Relaxed structures: Ti3CN2

Films of Ti3CN2 with (100) faces were cut to different thicknesses. Each has the bulk's composition, and bare surfaces. Indices refer to the conventional cell of the ordered crystal (C2/m). On the cubic axes of the simpler crystal in which C and N aren't told apart, (100) is of the type {110}. The in-plane lattice was held at the bulk's, and all atoms relaxed.

Ti3CN2 (C2/m), relaxed in r2SCAN:
{"group": "C2/m", "cell": {"a": 9.534, "b": 4.261, "c": 6.03, "beta": 108.5}, "sites": [["C", "4i", 0.1673, 0.5, 0.8326], ["N", "2a", 0, 0, 0], ["N", "2c", 0, 0, 0.5], ["N", "4i", 0.1669, 0.5, 0.3348], ["Ti", "2b", 0, 0.5, 0], ["Ti", "2d", 0, 0.5, 0.5], ["Ti", "4i", 0.167, 0, 0.8341], ["Ti", "4i", 0.1692, 0, 0.3322]]}

Ti3CN2 (C2/m), relaxed in PBEsol:
{"group": "C2/m", "cell": {"a": 9.467, "b": 4.232, "c": 5.987, "beta": 108.5}, "sites": [["C", "4i", 0.1673, 0.5, 0.8329], ["N", "2a", 0, 0, 0], ["N", "2c", 0, 0, 0.5], ["N", "4i", 0.1668, 0.5, 0.3345], ["Ti", "2b", 0, 0.5, 0], ["Ti", "2d", 0, 0.5, 0.5], ["Ti", "4i", 0.1666, 0, 0.8334], ["Ti", "4i", 0.1683, 0, 0.3326]]}

The (100) surface of Ti3CN2 (C2/m), 4.5 Å film, relaxed in r2SCAN:
12
Lattice="4.2605 0 0 0 6.0301 0 0 0 16.0224" pbc="T T F"
C 0 6.025 6.462
N 0 3.01 6.563
Ti 2.13 6.025 6.642
Ti 2.13 3.01 6.673
Ti 0 1.502 8.011
N 2.13 1.502 8.011
Ti 0 4.517 8.011
N 2.13 4.517 8.011
Ti 2.13 6.025 9.349
Ti 2.13 3.01 9.38
N 0 6.025 9.46
C 0 3.01 9.561

The (100) surface of Ti3CN2 (C2/m), 4.5 Å film, relaxed in PBEsol:
12
Lattice="4.2315 0 0 0 5.987 0 0 0 16.0224" pbc="T T F"
C 0 5.982 6.472
N 0 2.988 6.554
Ti 2.116 5.982 6.648
Ti 2.116 2.988 6.679
Ti 0 1.491 8.011
N 2.116 1.491 8.011
Ti 0 4.485 8.011
N 2.116 4.485 8.011
Ti 2.116 5.982 9.344
Ti 2.116 2.988 9.375
N 0 5.982 9.468
C 0 2.988 9.55

The (100) surface of Ti3CN2 (C2/m), 9.0 Å film, relaxed in r2SCAN:
24
Lattice="4.2605 0 0 0 6.0301 0 0 0 20.511" pbc="T T F"
C 0 6.019 6.463
N 0 3.005 6.569
Ti 2.13 6.002 6.645
Ti 2.13 3.03 6.661
Ti 0 1.496 7.895
N 2.13 1.492 7.938
Ti 0 4.51 7.921
N 2.13 4.523 7.983
N 0 0.002 9.521
C 0 3.001 9.504
Ti 2.13 3.007 9.516
Ti 2.13 6.01 9.534
Ti 0 1.511 10.977
N 2.13 1.489 10.99
Ti 0 4.514 10.995
C 2.13 4.52 11.007
N 0 2.998 12.528
Ti 2.13 3.011 12.59
N 0 6.029 12.573
Ti 2.13 6.025 12.616
Ti 0 4.491 13.85
Ti 0 1.519 13.866
N 2.13 4.516 13.942
C 2.13 1.502 14.048

The (100) surface of Ti3CN2 (C2/m), 9.0 Å film, relaxed in PBEsol:
24
Lattice="4.2315 0 0 0 5.987 0 0 0 20.511" pbc="T T F"
C 0 5.975 6.484
N 0 2.985 6.58
Ti 2.116 3 6.687
Ti 2.116 5.964 6.664
Ti 0 1.484 7.93
Ti 0 4.479 7.949
N 2.116 1.481 7.966
N 2.116 4.488 7.997
N 0 0 9.52
C 0 2.982 9.507
Ti 2.116 2.978 9.52
Ti 2.116 5.977 9.526
Ti 0 1.49 10.985
N 2.116 1.481 10.991
Ti 0 4.489 10.991
C 2.116 4.485 11.004
N 0 0 12.545
N 0 2.98 12.514
Ti 2.116 2.988 12.562
Ti 2.116 5.983 12.581
Ti 0 1.503 13.847
Ti 0 4.468 13.824
N 2.116 4.483 13.931
C 2.116 1.492 14.027

The (100) surface of Ti3CN2 (C2/m), 13.5 Å film, relaxed in r2SCAN:
36
Lattice="4.2605 0 0 0 6.0301 0 0 0 24.9996" pbc="T T F"
C 0 6.017 6.451
N 0 3.004 6.561
Ti 2.13 6.005 6.636
Ti 2.13 3.016 6.655
Ti 0 1.492 7.873
N 2.13 1.491 7.929
Ti 0 4.51 7.894
N 2.13 4.517 7.957
C 0 2.997 9.498
Ti 2.13 3.006 9.491
N 0 6.028 9.509
Ti 2.13 6.009 9.496
Ti 0 1.514 10.956
N 2.13 1.488 10.996
Ti 0 4.51 10.986
C 2.13 4.517 10.999
N 0 3.004 12.5
Ti 2.13 3.004 12.5
N 0 6.019 12.5
Ti 2.13 6.019 12.5
Ti 0 1.498 14.013
C 2.13 1.491 14.001
Ti 0 4.494 14.044
N 2.13 4.52 14.004
C 0 3.011 15.502
Ti 2.13 3.002 15.509
N 0 6.01 15.491
Ti 2.13 6.029 15.503
N 2.13 1.491 17.042
Ti 0 1.498 17.106
Ti 0 4.516 17.127
N 2.13 4.518 17.071
Ti 2.13 2.993 18.345
Ti 2.13 0.003 18.364
N 0 3.004 18.439
C 0 6.021 18.548

The (100) surface of Ti3CN2 (C2/m), 13.5 Å film, relaxed in PBEsol:
36
Lattice="4.2315 0 0 0 5.987 0 0 0 24.9996" pbc="T T F"
C 0 5.973 6.488
N 0 2.984 6.587
Ti 2.116 2.992 6.691
Ti 2.116 5.965 6.671
Ti 0 1.482 7.923
Ti 0 4.48 7.94
N 2.116 1.481 7.966
N 2.116 4.483 7.991
C 0 2.977 9.513
Ti 2.116 2.979 9.51
N 0 5.984 9.524
Ti 2.116 5.972 9.512
Ti 0 1.496 10.979
N 2.116 1.479 11.007
Ti 0 4.48 11.002
C 2.116 4.483 11.008
N 0 2.983 12.5
Ti 2.116 2.983 12.5
N 0 5.976 12.5
Ti 2.116 5.976 12.5
Ti 0 1.485 13.998
C 2.116 1.483 13.991
Ti 0 4.469 14.02
N 2.116 4.486 13.993
C 0 2.989 15.486
Ti 2.116 2.986 15.49
N 0 5.968 15.475
Ti 2.116 5.98 15.488
N 2.116 1.482 17.008
N 2.116 4.484 17.033
Ti 0 1.485 17.06
Ti 0 4.483 17.077
Ti 2.116 0 18.329
Ti 2.116 2.973 18.308
N 0 2.981 18.412
C 0 5.979 18.512
